Magnetic moments of GeVCO5 (P31)

The starting structure is that of CeBSiO5 (P31), with Ce replaced by V, B replaced by C, and Si replaced by Ge.

VASP relaxed the atoms and the lattice in PBE+U, with PBE PAW potentials (C, O, V_pv, Ge_d), a 520 eV cutoff, Gaussian smearing of 0.05 eV, U = 3.25 eV on V d and 4×4×4 k-points along the computed cell's own vectors. r2SCAN was run once at that geometry, with no U, from the same starting spins. The spins are collinear and spin–orbit coupling is left out, so no moment has an orbital part. An atom's moment is the part within a sphere round it, so the atoms' moments needn't add up to the cell's. In a test, such moments on V to Ni lay typically 0.2 to 0.4 μB from measured ordered moments. In a test, a search of spin orders like the one below ended with antiparallel spins for three in four known antiferromagnets, and with parallel ones for seven in eight ferromagnets.

Computing times, on virtual CPUs of a shared server
Method | k-points | Work | Runs | Total CPU time
PBE+U (VASP) | 4×4×4 | 1 cell of 24 atoms, relaxed | 5 | 3.3 h
r2SCAN (VASP) | 4×4×4 | 1 cell of 24 atoms, fixed geometry | 1 | 93 min
A total includes any relaxation, mostly from another method's geometry, and further runs for band edges, spin states, other properties or references, whose cells and meshes can differ.

The atoms moved far, or the cell changed much in shape, as it relaxed. So its bonds may not be those of the starting structure. The PBE+U formation energy is against the pure elements, each relaxed by the same method but with no U on V. It includes the fitted corrections of Wang et al. (2021) that the Materials Project uses: −0.687 eV for each O and −1.700 eV for each V. In a test on known compounds, such values lay typically 0.05 eV per atom from measured enthalpies, and over 0.18 in one case of ten. It doesn't show whether the crystal is stable against other compounds.

Property | Method and value
Net spin moment of the 24-atom cell | PBE+U gives 3.00 μB, r2SCAN gives 3.00 μB
Formation energy | PBE+U gives −1.708 eV/atom
Volume | PBE+U gives 10.46 Å³ per atom

In PBE+U the state given has antiparallel spins that don't cancel, and a gap at the computed k-points. Its spins started with sizes of 3 μB on V. The crystal was first relaxed from a start with parallel spins, and one other pattern of signs was then tried at that geometry. That lay 4 meV per atom of V below the first state, so it was relaxed in its turn and is the one given. The first had parallel spins, with a net moment of 9.00 μB for this cell. So small a difference leaves the true order open. The relaxation kept the symmetry of the atoms and their starting spins. Any distortions of under 0.02 Å were then averaged out.

The crystal is trigonal (P31). Its 24-atom cell in JSON:
{"lattice_angstrom": [[6.7534, 0.0, 0.0], [-3.3767, 5.8486, 0.0], [0.0, 0.0, 6.3571]], "species": ["C", "C", "C", "O", "O", "O", "O", "O", "O", "O", "O", "O", "O", "O", "O", "O", "O", "O", "V", "V", "V", "Ge", "Ge", "Ge"], "fractional": [[0.8898, 0.8747, 0.5112], [0.9849, 0.1102, 0.1778], [0.1253, 0.0151, 0.8445], [0.2097, 0.6705, 0.4119], [0.4609, 0.7903, 0.0786], [0.3295, 0.5391, 0.7452], [0.0717, 0.0449, 0.6323], [0.9551, 0.0268, 0.9656], [0.9732, 0.9283, 0.2989], [0.3445, 0.1816, 0.8871], [0.8184, 0.1629, 0.2204], [0.8371, 0.6555, 0.5538], [0.1927, 0.3151, 0.2064], [0.6849, 0.8777, 0.5398], [0.1223, 0.8073, 0.8731], [0.6369, 0.5041, 0.1508], [0.4959, 0.1328, 0.4841], [0.8672, 0.3631, 0.8174], [0.4806, 0.4319, 0.4591], [0.9513, 0.5194, 0.1257], [0.5681, 0.0487, 0.7924], [0.413, 0.4863, 0.9982], [0.0733, 0.587, 0.6649], [0.5137, 0.9267, 0.3315]]}

Spin moments in μB, in the same order of atoms:
PBE+U: 0.00 0.00 0.00 0.00 0.01 0.00 0.00 0.00 0.00 0.01 0.00 0.00 0.00 0.00 0.00 0.00 0.00 0.00 2.72 2.72 −2.71 0.01 0.00 0.01
r2SCAN: 0.00 0.01 0.00 0.00 0.01 0.00 0.00 0.00 0.00 0.01 0.00 0.00 0.00 0.00 0.00 0.00 0.00 0.00 2.65 2.65 −2.64 0.02 0.00 0.01